Computed properties of Cr2Nb2C3 (C2/m)

The starting structure is a calculated one from the Alexandria database (agm005551592).

Method
We optimised the atoms and lattice with plane-wave r2SCAN in VASP, keeping the symmetry. We then ran RPA@r2SCAN (VASP) on the result. For comparison we relaxed it with PBEsol (VASP).

Computing times, on virtual CPUs of a shared Intel Xeon server
Method | k-points | One run
r2SCAN (VASP) | 12×12×7 | not given
r2SCAN (GPAW) | 12×12×7 | 6.5 min on 8 CPUs
PBEsol (VASP) | 12×12×7 | not given
rMS-RPBEl (VASP) | 12×12×7 | not given
RPA@r2SCAN (VASP) | n/a | not given
One run is the wall time to compute the 7-atom cell from scratch, at fixed geometry with those k-points, plus any analysis of its bands, orbitals and charges, which differs between methods. The RPA's time for a cell covers about twenty starts of its program, on the primitive cell and several k-meshes, which count as one run.

The properties listed below are for a state with no moment on Cr. The formation energy's elemental references include diamond-cubic C. The RPA's numerical error is about 5 meV per atom in a crystal with a clear gap and 15 in one without, or at times three times that, so it doesn't resolve smaller differences. Its formation energies count from magnetic elements whose own energies can be 0.1 to 0.2 eV per atom off. The density of states is a broadened average over interpolated bands, and can be 20% or more from the value at the Fermi level itself.

Properties
Formation energy (eV/atom): r2SCAN gives −0.389, PBEsol gives −0.461, RPA@r2SCAN gives −0.431
Volume per atom (Å³): r2SCAN gives 10.96, PBEsol gives 10.71
Density of states at E_F (states/eV per atom): r2SCAN gives 0.52, PBEsol gives 0.52

It has no band gap in r2SCAN, and the states at the Fermi level are mainly Cr d and Nb d.

Stability
At 0 K, the machine-learned potential MACE-MPA-0 finds no imaginary vibration in a supercell of 56 atoms.

Structure
The crystal is monoclinic (C2/m). Its primitive cell in JSON:
{"lattice_angstrom": [[5.1914, -1.5169, -0.0019], [5.1914, 1.5169, -0.0019], [-1.7353, 0.0, 4.874]], "species": ["C", "C", "C", "Cr", "Cr", "Nb", "Nb"], "fractional": [[0.0, 0.0, 0.0], [0.2429, 0.2429, 0.7433], [0.7571, 0.7571, 0.2567], [0.1566, 0.1566, 0.3392], [0.8434, 0.8434, 0.6608], [0.3884, 0.3884, 0.1605], [0.6116, 0.6116, 0.8395]]}